Relaxed structures: GaAl2PAs2

In GaAl2PAs2, one Ga atom in 8 (next to 1 As and 3 P) was replaced by Mg, Zn or Cd. All runs used one cell of 48 atoms, in which the atoms and the lattice relaxed.

GaAl2PAs2 (P3m1), relaxed in r2SCAN:
{"group": "P3m1", "cell": {"a": 3.966, "c": 19.406}, "sites": [["Al", "1a", 0, 0, 0.3273], ["Al", "1a", 0, 0, 0.8365], ["Al", "1b", "1/3", "2/3", 0.4974], ["Al", "1c", "2/3", "1/3", 0.1666], ["As", "1a", 0, 0, 0.71], ["As", "1b", "1/3", "2/3", 0.3708], ["As", "1b", "1/3", "2/3", 0.8793], ["As", "1c", "2/3", "1/3", 0.5403], ["Ga", "1b", "1/3", "2/3", 0.0058], ["Ga", "1c", "2/3", "1/3", 0.6665], ["P", "1a", 0, 0, 0.205], ["P", "1c", "2/3", "1/3", 0.0445]]}

GaAl2PAs2 (P3m1), relaxed in PBEsol:
{"group": "P3m1", "cell": {"a": 3.961, "c": 19.379}, "sites": [["Al", "1a", 0, 0, 0.5027], ["Al", "1b", "1/3", "2/3", 0.8335], ["Al", "1c", "2/3", "1/3", 0.1633], ["Al", "1c", "2/3", "1/3", 0.6731], ["As", "1a", 0, 0, 0.1203], ["As", "1a", 0, 0, 0.6294], ["As", "1b", "1/3", "2/3", 0.4596], ["As", "1c", "2/3", "1/3", 0.29], ["Ga", "1a", 0, 0, 0.9938], ["Ga", "1b", "1/3", "2/3", 0.3334], ["P", "1b", "1/3", "2/3", 0.9556], ["P", "1c", "2/3", "1/3", 0.7954]]}

GaAl2PAs2 (P3m1), relaxed in r2SCAN+rVV10:
{"group": "P3m1", "cell": {"a": 3.956, "c": 19.357}, "sites": [["Al", "1a", 0, 0, 0.4975], ["Al", "1b", "1/3", "2/3", 0.1665], ["Al", "1c", "2/3", "1/3", 0.3273], ["Al", "1c", "2/3", "1/3", 0.8365], ["As", "1a", 0, 0, 0.3709], ["As", "1a", 0, 0, 0.8793], ["As", "1b", "1/3", "2/3", 0.5404], ["As", "1c", "2/3", "1/3", 0.71], ["Ga", "1a", 0, 0, 0.0058], ["Ga", "1b", "1/3", "2/3", 0.6666], ["P", "1b", "1/3", "2/3", 0.0443], ["P", "1c", "2/3", "1/3", 0.2049]]}

Mg substituting for Ga (next to 1 As and 3 P) in GaAl2PAs2 (P3m1), 1 in 8, relaxed in r2SCAN:
{"group": "P3m1", "cell": {"a": 7.946, "c": 19.483}, "sites": [["Al", "1a", 0, 0, 0.4966], ["Al", "1b", "1/3", "2/3", 0.3288], ["Al", "1b", "1/3", "2/3", 0.838], ["Al", "1c", "2/3", "1/3", 0.1664], ["Al", "3d", 0.0003, 0.5002, 0.4966], ["Al", "3d", 0.1684, 0.3369, 0.167], ["Al", "3d", 0.3334, 0.1667, 0.8359], ["Al", "3d", 0.3334, 0.1667, 0.3267], ["As", "1a", 0, 0, 0.3706], ["As", "1a", 0, 0, 0.8729], ["As", "1b", "1/3", "2/3", 0.7107], ["As", "1c", "2/3", "1/3", 0.5387], ["As", "3d", 0.1667, 0.3334, 0.5401], ["As", "3d", 0.3361, 0.1681, 0.709], ["As", "3d", 0.5004, 0.0008, 0.371], ["As", "3d", 0.5004, 0.0008, 0.8802], ["Ga", "1c", "2/3", "1/3", 0.6636], ["Ga", "3d", 0.0045, 0.5022, 0.0081], ["Ga", "3d", 0.1666, 0.3332, 0.666], ["Mg", "1a", 0, 0, 0.0044], ["P", "1b", "1/3", "2/3", 0.2084], ["P", "1c", "2/3", "1/3", 0.0444], ["P", "3d", 0.1714, 0.3429, 0.0466], ["P", "3d", 0.3332, 0.1666, 0.2051]]}

Mg substituting for Ga (next to 1 As and 3 P) in GaAl2PAs2 (P3m1), 1 in 8, relaxed in PBEsol:
{"group": "P3m1", "cell": {"a": 7.936, "c": 19.455}, "sites": [["Al", "1a", 0, 0, 0.4964], ["Al", "1b", "1/3", "2/3", 0.3286], ["Al", "1b", "1/3", "2/3", 0.8382], ["Al", "1c", "2/3", "1/3", 0.1663], ["Al", "3d", 0.0005, 0.5002, 0.4964], ["Al", "3d", 0.1685, 0.3371, 0.167], ["Al", "3d", 0.3334, 0.1667, 0.3262], ["Al", "3d", 0.3338, 0.1669, 0.8359], ["As", "1a", 0, 0, 0.3703], ["As", "1a", 0, 0, 0.8733], ["As", "1b", "1/3", "2/3", 0.7108], ["As", "1c", "2/3", "1/3", 0.5387], ["As", "3d", 0.1667, 0.3334, 0.5404], ["As", "3d", 0.3364, 0.1682, 0.709], ["As", "3d", 0.5005, 0.0009, 0.8808], ["As", "3d", 0.5005, 0.0009, 0.3707], ["Ga", "1c", "2/3", "1/3", 0.6635], ["Ga", "3d", 0.0044, 0.5022, 0.0086], ["Ga", "3d", 0.1666, 0.3332, 0.6663], ["Mg", "1a", 0, 0, 0.0049], ["P", "1b", "1/3", "2/3", 0.2082], ["P", "1c", "2/3", "1/3", 0.0442], ["P", "3d", 0.1713, 0.3427, 0.0464], ["P", "3d", 0.3331, 0.1666, 0.2046]]}

Zn substituting for Ga (next to 1 As and 3 P) in GaAl2PAs2 (P3m1), 1 in 8, relaxed in r2SCAN:
{"group": "P3m1", "cell": {"a": 7.923, "c": 19.432}, "sites": [["Al", "1a", 0, 0, 0.4964], ["Al", "1b", "1/3", "2/3", 0.3271], ["Al", "1b", "1/3", "2/3", 0.8379], ["Al", "1c", "2/3", "1/3", 0.166], ["Al", "3d", 0.1675, 0.3349, 0.1655], ["Al", "3d", 0.3303, 0.1651, 0.8375], ["Al", "3d", 0.3333, 0.1667, 0.3262], ["Al", "3d", 0.5, 0, 0.4965], ["As", "1a", 0, 0, 0.3704], ["As", "1a", 0, 0, 0.8806], ["As", "1b", "1/3", "2/3", 0.7106], ["As", "1c", "2/3", "1/3", 0.5399], ["As", "3d", 0.1667, 0.3334, 0.5402], ["As", "3d", 0.3341, 0.1671, 0.7102], ["As", "3d", 0.5002, 0.0004, 0.3706], ["As", "3d", 0.5003, 0.0007, 0.8801], ["Ga", "1c", "2/3", "1/3", 0.6656], ["Ga", "3d", 0.0042, 0.5021, 0.0077], ["Ga", "3d", 0.1666, 0.3331, 0.6661], ["P", "1b", "1/3", "2/3", 0.2059], ["P", "1c", "2/3", "1/3", 0.044], ["P", "3d", 0.1661, 0.3322, 0.0443], ["P", "3d", 0.3331, 0.1666, 0.2045], ["Zn", "1a", 0, 0, 0.0075]]}

Zn substituting for Ga (next to 1 As and 3 P) in GaAl2PAs2 (P3m1), 1 in 8, relaxed in PBEsol:
{"group": "P3m1", "cell": {"a": 7.912, "c": 19.404}, "sites": [["Al", "1a", 0, 0, 0.4962], ["Al", "1b", "1/3", "2/3", 0.3267], ["Al", "1b", "1/3", "2/3", 0.8381], ["Al", "1c", "2/3", "1/3", 0.1657], ["Al", "3d", 0.1675, 0.335, 0.1652], ["Al", "3d", 0.3299, 0.1649, 0.8377], ["Al", "3d", 0.3333, 0.1667, 0.3257], ["Al", "3d", 0.5, 0, 0.4963], ["As", "1a", 0, 0, 0.3701], ["As", "1a", 0, 0, 0.882], ["As", "1b", "1/3", "2/3", 0.7107], ["As", "1c", "2/3", "1/3", 0.5401], ["As", "3d", 0.1667, 0.3333, 0.5404], ["As", "3d", 0.3341, 0.167, 0.7104], ["As", "3d", 0.5002, 0.0005, 0.3703], ["As", "3d", 0.5004, 0.0009, 0.8807], ["Ga", "1c", "2/3", "1/3", 0.6658], ["Ga", "3d", 0.0044, 0.5022, 0.0082], ["Ga", "3d", 0.1666, 0.3331, 0.6663], ["P", "1b", "1/3", "2/3", 0.2054], ["P", "1c", "2/3", "1/3", 0.0438], ["P", "3d", 0.1655, 0.3311, 0.044], ["P", "3d", 0.333, 0.1665, 0.204], ["Zn", "1a", 0, 0, 0.0084]]}

Cd substituting for Ga (next to 1 As and 3 P) in GaAl2PAs2 (P3m1), 1 in 8, relaxed in r2SCAN:
{"group": "P3m1", "cell": {"a": 7.951, "c": 19.482}, "sites": [["Al", "1a", 0, 0, 0.4968], ["Al", "1b", "1/3", "2/3", 0.3292], ["Al", "1b", "1/3", "2/3", 0.8377], ["Al", "1c", "2/3", "1/3", 0.1665], ["Al", "3d", 0.0003, 0.5002, 0.4968], ["Al", "3d", 0.1685, 0.3369, 0.1676], ["Al", "3d", 0.3334, 0.1667, 0.3269], ["Al", "3d", 0.3342, 0.1671, 0.8356], ["As", "1a", 0, 0, 0.3706], ["As", "1a", 0, 0, 0.8716], ["As", "1b", "1/3", "2/3", 0.7105], ["As", "1c", "2/3", "1/3", 0.5386], ["As", "3d", 0.1667, 0.3334, 0.5401], ["As", "3d", 0.3362, 0.1681, 0.7087], ["As", "3d", 0.5003, 0.0006, 0.8799], ["As", "3d", 0.5005, 0.0009, 0.3711], ["Cd", "1a", 0, 0, 0.0054], ["Ga", "1c", "2/3", "1/3", 0.6636], ["Ga", "3d", 0.003, 0.5015, 0.0074], ["Ga", "3d", 0.1666, 0.3333, 0.6661], ["P", "1b", "1/3", "2/3", 0.2088], ["P", "1c", "2/3", "1/3", 0.0445], ["P", "3d", 0.1734, 0.3468, 0.047], ["P", "3d", 0.3333, 0.1667, 0.2051]]}

Cd substituting for Ga (next to 1 As and 3 P) in GaAl2PAs2 (P3m1), 1 in 8, relaxed in PBEsol:
{"group": "P3m1", "cell": {"a": 7.939, "c": 19.451}, "sites": [["Al", "1a", 0, 0, 0.4965], ["Al", "1b", "1/3", "2/3", 0.3288], ["Al", "1b", "1/3", "2/3", 0.838], ["Al", "1c", "2/3", "1/3", 0.1664], ["Al", "3d", 0.0004, 0.5002, 0.4965], ["Al", "3d", 0.1685, 0.337, 0.1673], ["Al", "3d", 0.3333, 0.1667, 0.3263], ["Al", "3d", 0.3342, 0.1671, 0.8359], ["As", "1a", 0, 0, 0.3703], ["As", "1a", 0, 0, 0.8729], ["As", "1b", "1/3", "2/3", 0.7107], ["As", "1c", "2/3", "1/3", 0.5387], ["As", "3d", 0.1667, 0.3334, 0.5403], ["As", "3d", 0.3362, 0.1681, 0.7089], ["As", "3d", 0.5003, 0.0006, 0.8805], ["As", "3d", 0.5005, 0.001, 0.3708], ["Cd", "1a", 0, 0, 0.0061], ["Ga", "1c", "2/3", "1/3", 0.6636], ["Ga", "3d", 0.0031, 0.5016, 0.0079], ["Ga", "3d", 0.1666, 0.3332, 0.6662], ["P", "1b", "1/3", "2/3", 0.2083], ["P", "1c", "2/3", "1/3", 0.0443], ["P", "3d", 0.1727, 0.3453, 0.0466], ["P", "3d", 0.3332, 0.1666, 0.2045]]}

Cd substituting for Ga (next to 1 As and 3 P) in GaAl2PAs2 (P3m1), 1 in 8, relaxed in r2SCAN+rVV10:
{"group": "P3m1", "cell": {"a": 7.931, "c": 19.43}, "sites": [["Al", "1a", 0, 0, 0.497], ["Al", "1b", "1/3", "2/3", 0.3294], ["Al", "1b", "1/3", "2/3", 0.8375], ["Al", "1c", "2/3", "1/3", 0.1664], ["Al", "3d", 0.0003, 0.5002, 0.497], ["Al", "3d", 0.1685, 0.3369, 0.1675], ["Al", "3d", 0.3334, 0.1667, 0.3269], ["Al", "3d", 0.3343, 0.1672, 0.8354], ["As", "1a", 0, 0, 0.3708], ["As", "1a", 0, 0, 0.8718], ["As", "1b", "1/3", "2/3", 0.7104], ["As", "1c", "2/3", "1/3", 0.5388], ["As", "3d", 0.1667, 0.3334, 0.5403], ["As", "3d", 0.3362, 0.1681, 0.7087], ["As", "3d", 0.5003, 0.0006, 0.8799], ["As", "3d", 0.5005, 0.001, 0.3712], ["Cd", "1a", 0, 0, 0.0053], ["Ga", "1c", "2/3", "1/3", 0.6637], ["Ga", "3d", 0.0028, 0.5014, 0.0071], ["Ga", "3d", 0.1666, 0.3333, 0.6662], ["P", "1b", "1/3", "2/3", 0.2088], ["P", "1c", "2/3", "1/3", 0.0443], ["P", "3d", 0.1734, 0.3469, 0.0468], ["P", "3d", 0.3333, 0.1667, 0.205]]}
